Relaxed structures: MnPd

In MnPd, every Pd atom was replaced by Cu, Ru or In. Each began in the structure of MnPd, and the atoms and the lattice relaxed within its symmetry.

MnPd (P4/mmm), spin-polarized, relaxed in OFR2 (VASP):
{"group": "P4/mmm", "cell": {"a": 2.809, "c": 3.609}, "sites": [["Mn", "1a", 0, 0, 0], ["Pd", "1d", 0.5, 0.5, 0.5]]}

MnCu (P4/mmm), spin-polarized, relaxed in PBEsol (our DFT code):
{"group": "P4/mmm", "cell": {"a": 2.483, "c": 3.809}, "sites": [["Cu", "1d", 0.5, 0.5, 0.5], ["Mn", "1a", 0, 0, 0]]}

MnCu (P4/mmm), spin-polarized, relaxed in OFR2 (VASP):
{"group": "P4/mmm", "cell": {"a": 2.556, "c": 3.744}, "sites": [["Cu", "1d", 0.5, 0.5, 0.5], ["Mn", "1a", 0, 0, 0]]}

MnRu (P4/mmm), spin-polarized, relaxed in OFR2 (VASP):
{"group": "P4/mmm", "cell": {"a": 2.64, "c": 3.583}, "sites": [["Mn", "1a", 0, 0, 0], ["Ru", "1d", 0.5, 0.5, 0.5]]}

MnIn (Pm-3m), spin-polarized, not the ground state, unstable to distortion according to a learned potential, relaxed in PBEsol (our DFT code):
{"group": "Pm-3m", "cell": {"a": 3.246}, "sites": [["In", "1b", 0.5, 0.5, 0.5], ["Mn", "1a", 0, 0, 0]]}

MnIn (Pm-3m), spin-polarized, not the ground state, unstable to distortion according to a learned potential, relaxed in r2SCAN (our DFT code):
{"group": "Pm-3m", "cell": {"a": 3.361}, "sites": [["In", "1b", 0.5, 0.5, 0.5], ["Mn", "1a", 0, 0, 0]]}

MnIn (Pm-3m), spin-polarized, not the ground state, unstable to distortion according to a learned potential, relaxed in HSE06 (our DFT code):
{"group": "Pm-3m", "cell": {"a": 3.456}, "sites": [["In", "1b", 0.5, 0.5, 0.5], ["Mn", "1a", 0, 0, 0]]}

MnCu (P4/mmm), held on the lattice of MnPd, spin-polarized, relaxed in PBEsol (our DFT code):
{"group": "P4/mmm", "cell": {"a": 2.771, "c": 3.629}, "sites": [["Cu", "1d", 0.5, 0.5, 0.5], ["Mn", "1a", 0, 0, 0]]}

MnCu (P4/mmm), held on the lattice of MnPd, spin-polarized, relaxed in OFR2 (VASP):
{"group": "P4/mmm", "cell": {"a": 2.809, "c": 3.609}, "sites": [["Cu", "1d", 0.5, 0.5, 0.5], ["Mn", "1a", 0, 0, 0]]}
